TaFeRh6 (P4/mmm)

The starting structure is a calculated one from the Alexandria database (agm005812734).

How was it computed?
Structure relaxed by PBEsol in the program GPAW. Also run on that structure: the hybrid HSE06 (VASP). Relaxed separately: the machine-learned potential SevenNet-l3i5 and r2SCAN (VASP).

Computing times, on virtual CPUs of a shared Intel Xeon server
Method | k-points | One run
PBEsol (GPAW) | 7×7×9 | 1.8 min on 8 CPUs
r2SCAN (VASP) | 7×7×9 | not given
mBEEF (VASP) | 7×7×9 | not given
HSE06 (VASP) | 6×6×8 | not given
SevenNet-l3i5 | n/a | under 1 s on 1 CPU
PBEsol+DMFT (w2dynamics) | 12×8×8 | not given
One run is the wall time to compute the 8-atom cell from scratch, at fixed geometry with those k-points, plus any analysis of its bands, orbitals and charges, which differs between methods. HSE06 (VASP) takes its exact exchange from every second k-point along each axis. DMFT's k-points and times are for primitive cells, which can have fewer atoms, and one run covers its bands and all the iterations of its loop.

HSE06 tends to make a metal's bands too wide and its moments too large, so a GGA is often nearer to measurement. The density of states is a broadened average over interpolated bands, and can be 20% or more from the value at the Fermi level itself. Bulk TaFeRh6 was computed with parallel spins. At its relaxed geometry under PBEsol, one antiparallel start ends about 20 meV per magnetic atom higher, and no other order was tried.

Where are the atoms?
data_TaFeRh6
_symmetry_space_group_name_H-M 'P4/mmm'
_symmetry_Int_Tables_number 123
_cell_length_a 5.394
_cell_length_b 5.394
_cell_length_c 3.803
_cell_angle_alpha 90
_cell_angle_beta 90
_cell_angle_gamma 90
loop_
_atom_site_label
_atom_site_fract_x
_atom_site_fract_y
_atom_site_fract_z
Fe1 0.5 0.5 0
Rh1 0 0.5 0
Rh2 0.2538 0.2538 0.5
Ta1 0 0 0

What does the calculation predict?
Property | PBEsol | HSE06 | SevenNet-l3i5 | r2SCAN
Formation energy (eV/atom) | −0.314 | n/a | −0.320 | −0.364
Spin moment per atom (μB) | 0.45 | 0.52 | n/a | 0.49
Volume per atom (Å³) | 13.83 | n/a | 14.41 | 14.04
Bulk modulus (GPa) | n/a | n/a | 231 | n/a
Density of states at E_F (states/eV per atom) | 0.73 | 0.39 | n/a | 0.64

It has no band gap in PBEsol, and the states at the Fermi level are mainly Rh d. It has none in HSE06 either. Dynamical mean-field theory (PBEsol+DMFT in w2dynamics; U = 6.6 eV and J = 0.82 eV on Fe d; U = 4.5 eV and J = 0.67 eV on Rh d) describes the paramagnet at 600 K. Such results depend on U and J. The paramagnet is a bad metal, in which d electrons of Fe scatter too strongly to form quasiparticles, so it has no mass enhancement. It has unscreened d moments of up to 2.7 μB.

What is known of its stability?
At 0 K, SevenNet-l3i5 finds it unstable, with imaginary vibration in a supercell of 64 atoms (down to 33i cm⁻¹).